Computed properties of Cu3AgHg2Sn2Te8 (C2)

Cu3AgHg2Sn2Te8 was modelled from Cu2HgSnTe4 (I-42m) by replacing 25% of the Cu by Ag in an ordered pattern.

Structure relaxed by PBEsol in the program GPAW. Also run on that structure: the hybrid HSE06 (VASP). Relaxed separately: the machine-learned potential PET-MAD-S 1.6.

Computing times, on virtual CPUs of a shared Intel Xeon server
Method | k-points | One run
PBEsol (GPAW) | 3×3×3 | 2.8 min on 6 CPUs
HSE06 (VASP) | 2×2×2 | not given
HSE12 (VASP) | 2×2×2 | not given
PET-MAD-S 1.6 | n/a | under 1 s on 1 CPU
One run is the wall time to compute the 16-atom cell from scratch, at fixed geometry with those k-points, plus any analysis of its bands, orbitals and charges, which differs between methods.

Spin-orbit coupling is left out of the properties listed below, though the crystal holds Hg and Te.

The crystal is monoclinic (C2). Its primitive cell in extended XYZ format, in Å:
16
Lattice="3.1294 3.1284 -6.1627 3.1294 3.1284 6.1627 6.2764 -6.2744 0" pbc="T T T"
Ag 6.263 3.124 -3.07
Cu 9.401 -0.013 3.072
Cu 9.401 -0.013 -3.057
Cu 6.263 3.124 3.049
Sn 9.382 -3.128 -0.001
Sn 3.162 -3.155 -0.001
Te 4.613 1.488 -1.673
Te 7.818 -1.566 4.37
Te 7.768 -4.625 1.703
Te 7.85 1.569 1.769
Te 7.855 -1.589 -1.792
Te 4.784 1.631 4.489
Te 10.953 -1.596 1.769
Te 4.777 -1.658 1.703
Hg 12.485 -0.002 -0.003
Hg 6.318 -0.024 -0.003

Property | Method and value
Band gap (eV) | PBEsol gives 0.00, HSE06 gives 0.36
Formation energy (eV/atom) | PBEsol gives −0.120, PET-MAD-S 1.6 gives −0.192
Volume per atom (Å³) | PBEsol gives 30.25, PET-MAD-S 1.6 gives 31.29
Bulk modulus (GPa) | PET-MAD-S 1.6 gives 46

It has no band gap in PBEsol. The hybrid HSE12 in the program VASP disagrees on the band gap, giving 0.61 eV.

At 0 K, PET-MAD-S 1.6 finds no imaginary vibration at the zone centre.